Relaxed structures: MnNi2Zn

Shear strain was applied to MnNi2Zn between [010] and [100]. The strain is the decrease of the right angle between them, in hundredths of a radian. Only the atoms relaxed in the strained cells.

MnNi2Zn (Pmmm), spin-polarized, relaxed in PBE+rVV10L (VASP):
{"group": "Pmmm", "cell": {"a": 2.773, "b": 3.176, "c": 5.455}, "sites": [["Mn", "1h", 0.5, 0.5, 0.5], ["Ni", "2q", 0, 0, 0.2517], ["Zn", "1f", 0.5, 0.5, 0]]}

MnNi2Zn (Pmmm), spin-polarized, relaxed in PBEsol (CP2K):
{"group": "Pmmm", "cell": {"a": 2.739, "b": 3.163, "c": 5.387}, "sites": [["Mn", "1h", 0.5, 0.5, 0.5], ["Ni", "2q", 0, 0, 0.2516], ["Zn", "1f", 0.5, 0.5, 0]]}

MnNi2Zn (Pmmm), +1.5% shear strain between [010] and [100], spin-polarized, relaxed in PBE (GPAW):
{"group": "P2/m", "cell": {"a": 2.781, "b": 5.477, "c": 3.193, "beta": 90.86}, "sites": [["Mn", "1h", 0.5, 0.5, 0.5], ["Ni", "2i", 0, 0.2515, 0], ["Zn", "1g", 0.5, 0, 0.5]]}

MnNi2Zn (Pmmm), +1.5% shear strain between [010] and [100], spin-polarized, relaxed in PBE+rVV10L (VASP):
{"group": "P2/m", "cell": {"a": 2.772, "b": 5.455, "c": 3.177, "beta": 90.86}, "sites": [["Mn", "1h", 0.5, 0.5, 0.5], ["Ni", "2i", 0, 0.2518, 0], ["Zn", "1g", 0.5, 0, 0.5]]}

MnNi2Zn (Pmmm), +1.5% shear strain between [010] and [100], spin-polarized, relaxed in PBEsol (CP2K):
{"group": "P2/m", "cell": {"a": 2.741, "b": 5.388, "c": 3.161, "beta": 90.86}, "sites": [["Mn", "1h", 0.5, 0.5, 0.5], ["Ni", "2i", 0, 0.2516, 0], ["Zn", "1g", 0.5, 0, 0.5]]}

MnNi2Zn (Pmmm), +3% shear strain between [010] and [100], spin-polarized, relaxed in PBE (GPAW):
{"group": "P2/m", "cell": {"a": 2.782, "b": 5.477, "c": 3.193, "beta": 91.72}, "sites": [["Mn", "1h", 0.5, 0.5, 0.5], ["Ni", "2i", 0, 0.2516, 0], ["Zn", "1g", 0.5, 0, 0.5]]}

MnNi2Zn (Pmmm), +3% shear strain between [010] and [100], spin-polarized, relaxed in PBE+rVV10L (VASP):
{"group": "P2/m", "cell": {"a": 2.773, "b": 5.455, "c": 3.177, "beta": 91.72}, "sites": [["Mn", "1h", 0.5, 0.5, 0.5], ["Ni", "2i", 0, 0.2518, 0], ["Zn", "1g", 0.5, 0, 0.5]]}

MnNi2Zn (Pmmm), +3% shear strain between [010] and [100], spin-polarized, relaxed in PBEsol (CP2K):
{"group": "P2/m", "cell": {"a": 2.741, "b": 5.388, "c": 3.161, "beta": 91.72}, "sites": [["Mn", "1h", 0.5, 0.5, 0.5], ["Ni", "2i", 0, 0.2516, 0], ["Zn", "1g", 0.5, 0, 0.5]]}

MnNi2Zn (Pmmm), +4.5% shear strain between [010] and [100], spin-polarized, relaxed in PBE (GPAW):
{"group": "P2/m", "cell": {"a": 2.782, "b": 5.477, "c": 3.193, "beta": 92.58}, "sites": [["Mn", "1h", 0.5, 0.5, 0.5], ["Ni", "2i", 0, 0.2516, 0], ["Zn", "1g", 0.5, 0, 0.5]]}

MnNi2Zn (Pmmm), +4.5% shear strain between [010] and [100], spin-polarized, relaxed in PBE+rVV10L (VASP):
{"group": "P2/m", "cell": {"a": 2.773, "b": 5.455, "c": 3.178, "beta": 92.58}, "sites": [["Mn", "1h", 0.5, 0.5, 0.5], ["Ni", "2i", 0, 0.2518, 0], ["Zn", "1g", 0.5, 0, 0.5]]}

MnNi2Zn (Pmmm), +4.5% shear strain between [010] and [100], spin-polarized, relaxed in PBEsol (CP2K):
{"group": "P2/m", "cell": {"a": 2.742, "b": 5.388, "c": 3.161, "beta": 92.58}, "sites": [["Mn", "1h", 0.5, 0.5, 0.5], ["Ni", "2i", 0, 0.2517, 0], ["Zn", "1g", 0.5, 0, 0.5]]}
